Cubic Mn8CoNi3Al4 from first principles

This crystal was derived from Mn2CoAl (F-43m) by replacing 75% of the Co by Ni in an ordered pattern.

Structure relaxed by PBEsol in the program VASP. Also run on that structure: r2SCAN (VASP). Relaxed separately: the machine-learned potential PET-OMat-S.

Computing times, on virtual CPUs of a shared Intel Xeon server
Method | k-points | One run
PBEsol (VASP) | 6×6×6 | 11 min on 16 CPUs
r2SCAN (VASP) | 6×6×6 | 27 min on 8 CPUs
HSE06 (VASP) | 3×3×3 | 50 min on 16 CPUs
PET-OMat-S | n/a | under 1 s on 1 CPU
One run is the wall time to compute the 16-atom cell from scratch, at fixed geometry with those k-points, plus any analysis of its bands, orbitals and charges, which differs between methods.

The formation energy's elemental references include antiferromagnetic fcc Mn. The density of states is a broadened average over interpolated bands, and can be 20% or more from the value at the Fermi level itself. The spins were started parallel, and another order may lie lower.

The crystal is cubic (P-43m). Its primitive cell in POSCAR format:
Mn8CoNi3Al4
1.0
0 0 5.6845
5.6845 0 0
0 5.6845 0
Al Mn Ni Co
4 8 3 1
Direct
0.2499 0.2499 0.2501
0.2499 0.7501 0.7499
0.7501 0.2499 0.7499
0.7501 0.7501 0.2501
0 0 0
0 0.5 0.5
0.5 0 0.5
0.5 0.5 0
0.7516 0.7516 0.7484
0.7516 0.2484 0.2516
0.2484 0.7516 0.2516
0.2484 0.2484 0.7484
0.5 0.5 0.5
0.5 0 0
0 0.5 0
0 0 0.5

Formation energy (eV/atom): PET-OMat-S gives −0.279
Spin moment per atom (μB): r2SCAN gives 1.88
Volume per atom (Å³): PET-OMat-S gives 11.97
Bulk modulus (GPa): PET-OMat-S gives 121
Density of states within 0.4 eV of E_F (states/eV per atom): r2SCAN gives 0.86

At 0 K, PET-OMat-S finds no imaginary vibration at the zone centre.